Relaxed structures: Al2Sn2Se3S

A uniaxial stress strained Al2Sn2Se3S along [010]. Positive strain is tensile. Indices refer to the conventional cell of the ordered crystal (Fmm2). On the tetragonal axes of the simpler crystal in which S and Se aren't told apart, [010] is of the type <110>. The atoms and the rest of the lattice relaxed, so that the only stress is the imposed one.

Al2Sn2Se3S (Fmm2), relaxed in LDA (VASP):
{"group": "Fmm2", "cell": {"a": 6.122, "b": 10.805, "c": 11.674}, "sites": [["Al", "8d", 0.2473, 0, 0.4992], ["S", "4a", 0, 0, 0.3547], ["Se", "4a", 0, 0, 0.6607], ["Se", "8c", 0, 0.1701, 0.9942], ["Sn", "8c", 0, 0.2414, 0.2489]]}

Al2Sn2Se3S (Fmm2), relaxed in OFR2 (VASP):
{"group": "Fmm2", "cell": {"a": 6.161, "b": 11.023, "c": 11.764}, "sites": [["Al", "8d", 0.2472, 0, 0.4985], ["S", "4a", 0, 0, 0.3552], ["Se", "4a", 0, 0, 0.6589], ["Se", "8c", 0, 0.1666, 0.9948], ["Sn", "8c", 0, 0.2437, 0.2496]]}

Al2Sn2Se3S (Fmm2), relaxed in HISS (our DFT code):
{"group": "Fmm2", "cell": {"a": 6.263, "b": 11.13, "c": 11.777}, "sites": [["Al", "8d", 0.2465, 0, 0.498], ["S", "4a", 0, 0, 0.3583], ["Se", "4a", 0, 0, 0.6557], ["Se", "8c", 0, 0.1618, 0.9939], ["Sn", "8c", 0, 0.2445, 0.251]]}

Al2Sn2Se3S (Fmm2), -1.5% uniaxial strain along [010], relaxed in r2SCAN (our DFT code):
{"group": "Fmm2", "cell": {"a": 6.214, "b": 11.003, "c": 11.994}, "sites": [["Al", "8d", 0.2474, 0, 0.4984], ["S", "4a", 0, 0, 0.359], ["Se", "4a", 0, 0, 0.6549], ["Se", "8c", 0, 0.1657, 0.9944], ["Sn", "8c", 0, 0.2432, 0.2502]]}

Al2Sn2Se3S (Fmm2), -1.5% uniaxial strain along [010], relaxed in PBEsol (our DFT code):
{"group": "Fmm2", "cell": {"a": 6.175, "b": 10.791, "c": 11.842}, "sites": [["Al", "8d", 0.2477, 0, 0.4994], ["S", "4a", 0, 0, 0.3568], ["Se", "4a", 0, 0, 0.6588], ["Se", "8c", 0, 0.1706, 0.9938], ["Sn", "8c", 0, 0.2409, 0.249]]}

Al2Sn2Se3S (Fmm2), -1.5% uniaxial strain along [010], relaxed in LDA (VASP):
{"group": "Fmm2", "cell": {"a": 6.131, "b": 10.642, "c": 11.771}, "sites": [["Al", "8d", 0.2478, 0, 0.4997], ["S", "4a", 0, 0, 0.3569], ["Se", "4a", 0, 0, 0.6596], ["Se", "8c", 0, 0.1724, 0.9933], ["Sn", "8c", 0, 0.2402, 0.2487]]}

Al2Sn2Se3S (Fmm2), -1.5% uniaxial strain along [010], relaxed in OFR2 (VASP):
{"group": "Fmm2", "cell": {"a": 6.167, "b": 10.862, "c": 11.841}, "sites": [["Al", "8d", 0.2474, 0, 0.4988], ["S", "4a", 0, 0, 0.3568], ["Se", "4a", 0, 0, 0.658], ["Se", "8c", 0, 0.1687, 0.9942], ["Sn", "8c", 0, 0.2426, 0.2496]]}

Al2Sn2Se3S (Fmm2), -1.5% uniaxial strain along [010], relaxed in HISS (our DFT code):
{"group": "Fmm2", "cell": {"a": 6.267, "b": 10.962, "c": 11.878}, "sites": [["Al", "8d", 0.247, 0, 0.4984], ["S", "4a", 0, 0, 0.3601], ["Se", "4a", 0, 0, 0.6546], ["Se", "8c", 0, 0.1641, 0.9935], ["Sn", "8c", 0, 0.2434, 0.2508]]}

Al2Sn2Se3S (Fmm2), -1.5% uniaxial strain along [010], relaxed in HSE06 (our DFT code):
{"group": "Fmm2", "cell": {"a": 6.284, "b": 11.058, "c": 11.86}, "sites": [["Al", "8d", 0.2468, 0, 0.4984], ["S", "4a", 0, 0, 0.3586], ["Se", "4a", 0, 0, 0.6557], ["Se", "8c", 0, 0.1638, 0.994], ["Sn", "8c", 0, 0.2432, 0.2505]]}

Al2Sn2Se3S (Fmm2), -3% uniaxial strain along [010], relaxed in r2SCAN (our DFT code):
{"group": "Fmm2", "cell": {"a": 6.224, "b": 10.835, "c": 12.084}, "sites": [["Al", "8d", 0.2478, 0, 0.4988], ["S", "4a", 0, 0, 0.3608], ["Se", "4a", 0, 0, 0.654], ["Se", "8c", 0, 0.1679, 0.9936], ["Sn", "8c", 0, 0.2418, 0.2502]]}

Al2Sn2Se3S (Fmm2), -3% uniaxial strain along [010], relaxed in PBEsol (our DFT code):
{"group": "Fmm2", "cell": {"a": 6.183, "b": 10.627, "c": 11.934}, "sites": [["Al", "8d", 0.2481, 0, 0.0001], ["S", "4a", 0, 0, 0.8591], ["Se", "4a", 0, 0, 0.158], ["Se", "8c", 0, 0.1728, 0.4928], ["Sn", "8c", 0, 0.2395, 0.7486]]}

Al2Sn2Se3S (Fmm2), -3% uniaxial strain along [010], relaxed in LDA (VASP):
{"group": "Fmm2", "cell": {"a": 6.141, "b": 10.48, "c": 11.861}, "sites": [["Al", "8d", 0.2482, 0, 0.0003], ["S", "4a", 0, 0, 0.8592], ["Se", "4a", 0, 0, 0.1587], ["Se", "8c", 0, 0.1746, 0.4923], ["Sn", "8c", 0, 0.239, 0.7484]]}

Al2Sn2Se3S (Fmm2), -3% uniaxial strain along [010], relaxed in OFR2 (VASP):
{"group": "Fmm2", "cell": {"a": 6.177, "b": 10.696, "c": 11.931}, "sites": [["Al", "8d", 0.2477, 0, 0.9994], ["S", "4a", 0, 0, 0.8588], ["Se", "4a", 0, 0, 0.1571], ["Se", "8c", 0, 0.1709, 0.4933], ["Sn", "8c", 0, 0.2413, 0.7494]]}

Al2Sn2Se3S (Fmm2), -3% uniaxial strain along [010], relaxed in HISS (our DFT code):
{"group": "Fmm2", "cell": {"a": 6.271, "b": 10.795, "c": 11.968}, "sites": [["Al", "8d", 0.2473, 0, 0.9986], ["S", "4a", 0, 0, 0.8616], ["Se", "4a", 0, 0, 0.1534], ["Se", "8c", 0, 0.1663, 0.4929], ["Sn", "8c", 0, 0.2426, 0.751]]}

Al2Sn2Se3S (Fmm2), -3% uniaxial strain along [010], relaxed in HSE06 (our DFT code):
{"group": "Fmm2", "cell": {"a": 6.288, "b": 10.89, "c": 11.952}, "sites": [["Al", "8d", 0.2473, 0, 0.9987], ["S", "4a", 0, 0, 0.8603], ["Se", "4a", 0, 0, 0.1546], ["Se", "8c", 0, 0.1661, 0.4934], ["Sn", "8c", 0, 0.2423, 0.7505]]}

Al2Sn2Se3S (Fmm2), -4.5% uniaxial strain along [010], relaxed in r2SCAN (our DFT code):
{"group": "Fmm2", "cell": {"a": 6.234, "b": 10.668, "c": 12.173}, "sites": [["Al", "8d", 0.2481, 0, 0.9992], ["S", "4a", 0, 0, 0.8626], ["Se", "4a", 0, 0, 0.153], ["Se", "8c", 0, 0.17, 0.4927], ["Sn", "8c", 0, 0.2407, 0.7502]]}

Al2Sn2Se3S (Fmm2), -4.5% uniaxial strain along [010], relaxed in PBEsol (our DFT code):
{"group": "Fmm2", "cell": {"a": 6.193, "b": 10.463, "c": 12.023}, "sites": [["Al", "8d", 0.2485, 0, 0.0007], ["S", "4a", 0, 0, 0.8614], ["Se", "4a", 0, 0, 0.1571], ["Se", "8c", 0, 0.1751, 0.4917], ["Sn", "8c", 0, 0.2381, 0.7484]]}

Al2Sn2Se3S (Fmm2), -4.5% uniaxial strain along [010], relaxed in LDA (VASP):
{"group": "Fmm2", "cell": {"a": 6.151, "b": 10.318, "c": 11.951}, "sites": [["Al", "8d", 0.2485, 0, 0.0011], ["S", "4a", 0, 0, 0.8617], ["Se", "4a", 0, 0, 0.1579], ["Se", "8c", 0, 0.1768, 0.4912], ["Sn", "8c", 0, 0.2376, 0.7479]]}

Al2Sn2Se3S (Fmm2), -4.5% uniaxial strain along [010], relaxed in OFR2 (VASP):
{"group": "Fmm2", "cell": {"a": 6.189, "b": 10.531, "c": 12.024}, "sites": [["Al", "8d", 0.2481, 0, 0.9999], ["S", "4a", 0, 0, 0.8611], ["Se", "4a", 0, 0, 0.1561], ["Se", "8c", 0, 0.173, 0.4922], ["Sn", "8c", 0, 0.2401, 0.7493]]}

Al2Sn2Se3S (Fmm2), -4.5% uniaxial strain along [010], relaxed in HISS (our DFT code):
{"group": "Fmm2", "cell": {"a": 6.278, "b": 10.628, "c": 12.06}, "sites": [["Al", "8d", 0.2476, 0, 0.999], ["S", "4a", 0, 0, 0.8635], ["Se", "4a", 0, 0, 0.1525], ["Se", "8c", 0, 0.1685, 0.492], ["Sn", "8c", 0, 0.2417, 0.7511]]}

Al2Sn2Se3S (Fmm2), -4.5% uniaxial strain along [010], relaxed in HSE06 (our DFT code):
{"group": "Fmm2", "cell": {"a": 6.293, "b": 10.722, "c": 12.042}, "sites": [["Al", "8d", 0.2476, 0, 0.999], ["S", "4a", 0, 0, 0.8621], ["Se", "4a", 0, 0, 0.1536], ["Se", "8c", 0, 0.1684, 0.4927], ["Sn", "8c", 0, 0.2414, 0.7505]]}

Al2Sn2Se3S (Fmm2), -4.5% uniaxial strain along [010], other dimensions held, relaxed in r2SCAN (our DFT code):
{"group": "Fmm2", "cell": {"a": 6.205, "b": 10.668, "c": 11.895}, "sites": [["Al", "8d", 0.2479, 0, 0.9997], ["S", "4a", 0, 0, 0.8601], ["Se", "4a", 0, 0, 0.1568], ["Se", "8c", 0, 0.1699, 0.4926], ["Sn", "8c", 0, 0.2401, 0.7492]]}

Al2Sn2Se3S (Fmm2), -4.5% uniaxial strain along [010], other dimensions held, relaxed in PBEsol (our DFT code):
{"group": "Fmm2", "cell": {"a": 6.166, "b": 10.463, "c": 11.742}, "sites": [["Al", "8d", 0.2484, 0, 0.0017], ["S", "4a", 0, 0, 0.8593], ["Se", "4a", 0, 0, 0.1616], ["Se", "8c", 0, 0.175, 0.4907], ["Sn", "8c", 0, 0.2372, 0.7471]]}

Al2Sn2Se3S (Fmm2), -4.5% uniaxial strain along [010], other dimensions held, relaxed in LDA (VASP):
{"group": "Fmm2", "cell": {"a": 6.122, "b": 10.318, "c": 11.674}, "sites": [["Al", "8d", 0.2485, 0, 0.0022], ["S", "4a", 0, 0, 0.8597], ["Se", "4a", 0, 0, 0.1624], ["Se", "8c", 0, 0.1768, 0.4901], ["Sn", "8c", 0, 0.2366, 0.7467]]}

Al2Sn2Se3S (Fmm2), -4.5% uniaxial strain along [010], other dimensions held, relaxed in OFR2 (VASP):
{"group": "Fmm2", "cell": {"a": 6.161, "b": 10.531, "c": 11.759}, "sites": [["Al", "8d", 0.2479, 0, 0.0005], ["S", "4a", 0, 0, 0.8587], ["Se", "4a", 0, 0, 0.16], ["Se", "8c", 0, 0.173, 0.4918], ["Sn", "8c", 0, 0.2393, 0.7483]]}

Al2Sn2Se3S (Fmm2), -4.5% uniaxial strain along [010], other dimensions held, relaxed in HISS (our DFT code):
{"group": "Fmm2", "cell": {"a": 6.263, "b": 10.628, "c": 11.778}, "sites": [["Al", "8d", 0.2474, 0, 0.9994], ["S", "4a", 0, 0, 0.8609], ["Se", "4a", 0, 0, 0.156], ["Se", "8c", 0, 0.1683, 0.4924], ["Sn", "8c", 0, 0.2414, 0.7498]]}

Al2Sn2Se3S (Fmm2), -4.5% uniaxial strain along [010], other dimensions held, relaxed in HSE06 (our DFT code):
{"group": "Fmm2", "cell": {"a": 6.281, "b": 10.722, "c": 11.755}, "sites": [["Al", "8d", 0.2473, 0, 0.9993], ["S", "4a", 0, 0, 0.8593], ["Se", "4a", 0, 0, 0.1572], ["Se", "8c", 0, 0.1682, 0.493], ["Sn", "8c", 0, 0.2412, 0.7494]]}
